Relaxed structures: WMo2AlN4

Films of WMo2AlN4 with (010) faces were cut to different thicknesses. Each has the bulk's composition, and bare surfaces. Indices refer to the conventional cell of the ordered crystal (Cm). The in-plane lattice was held at the bulk's, and all atoms relaxed.

The (010) surface of WMo2AlN4 (Cm), 4.6 Å film, relaxed in PBE:
24
Lattice="11.0968 0.0008 0 -0.2488 5.8436 0 0 0 16.086" pbc="T T F"
N 2.648 1.134 6.378
N 10.798 4.969 6.394
N 8.237 0.706 6.481
N 5.214 4.578 6.55
Al 9.01 5.052 6.693
W 0.853 0.847 6.813
Mo 6.259 0.636 6.895
Mo 3.312 5.249 6.915
Al 3.365 1.935 8.043
Mo 8.419 1.866 8.043
N 5.227 2.083 8.043
N -0.086 2.191 8.043
N 2.585 3.617 8.043
W 6.198 3.846 8.043
N 8.299 3.925 8.043
Mo 0.733 4.323 8.043
Mo 6.259 0.636 9.191
Mo 3.312 5.249 9.171
W 0.853 0.847 9.273
Al 9.01 5.052 9.394
N 5.214 4.578 9.536
N 8.237 0.706 9.605
N 2.648 1.134 9.708
N 10.798 4.969 9.692

The (010) surface of WMo2AlN4 (Cm), 6.2 Å film, relaxed in PBE:
32
Lattice="11.0968 0.0008 0 -0.2488 5.8436 0 0 0 17.6291" pbc="T T F"
N 2.686 0.915 6.377
N 10.679 4.907 6.391
N 8.203 0.83 6.583
N 5.23 4.926 6.581
Al 8.924 5.156 6.733
W 0.859 0.632 6.828
Mo 6.393 0.69 6.993
Mo 3.316 5.05 6.972
N 10.932 1.999 7.839
Al 3.402 1.804 7.913
N 5.269 2.181 7.864
N 2.552 3.499 7.995
N 8.158 4.009 7.951
Mo 0.643 4.114 8.104
W 6.191 3.907 8.248
Mo 8.895 2.135 8.331
Mo 3.223 5.056 9.298
W 0.767 0.985 9.381
Mo 6.316 1.193 9.525
N 8.224 0.578 9.634
N 2.734 1.087 9.678
Al 8.826 4.726 9.716
N 5.259 4.92 9.79
N 10.693 5.103 9.765
Mo 0.721 3.611 10.636
Mo 8.989 2.129 10.657
W 6.283 3.554 10.801
Al 3.5 2.234 10.896
N 10.902 2.005 11.049
N 2.53 3.752 11.046
N 5.255 1.985 11.238
N 8.11 3.837 11.252

The (010) surface of WMo2AlN4 (Cm), 7.7 Å film, relaxed in PBE:
40
Lattice="11.0968 0.0008 0 -0.2488 5.8436 0 0 0 19.1721" pbc="T T F"
N 8.102 0.77 6.374
N 2.685 0.98 6.394
N 10.734 4.978 6.407
N 5.182 4.694 6.614
Al 8.958 5.174 6.656
W 0.853 0.736 6.894
Mo 3.307 5.118 6.861
Mo 6.248 0.626 6.974
Mo 8.424 1.944 7.931
N 8.303 3.987 7.926
Al 3.434 1.865 7.958
N 5.302 2.072 8.015
N 0.112 2.169 8.007
N 2.67 3.614 7.983
Mo 0.762 4.221 8.05
W 6.237 3.842 8.162
W 0.766 0.895 9.586
N 8.541 0.859 9.586
Mo 6.441 1.144 9.586
N 2.783 1.16 9.586
N 5.042 4.529 9.586
Al 8.768 4.834 9.586
N 10.686 4.901 9.586
Mo 2.981 4.985 9.586
W 6.237 3.842 11.011
Mo 0.762 4.221 11.122
Al 3.434 1.865 11.214
Mo 8.424 1.944 11.241
N 5.302 2.072 11.157
N 0.112 2.169 11.165
N 2.67 3.614 11.189
N 8.303 3.987 11.246
Mo 6.248 0.626 12.198
W 0.853 0.736 12.278
Mo 3.307 5.118 12.311
Al 8.958 5.174 12.517
N 5.182 4.694 12.558
N 8.102 0.77 12.798
N 2.685 0.98 12.778
N 10.734 4.978 12.765
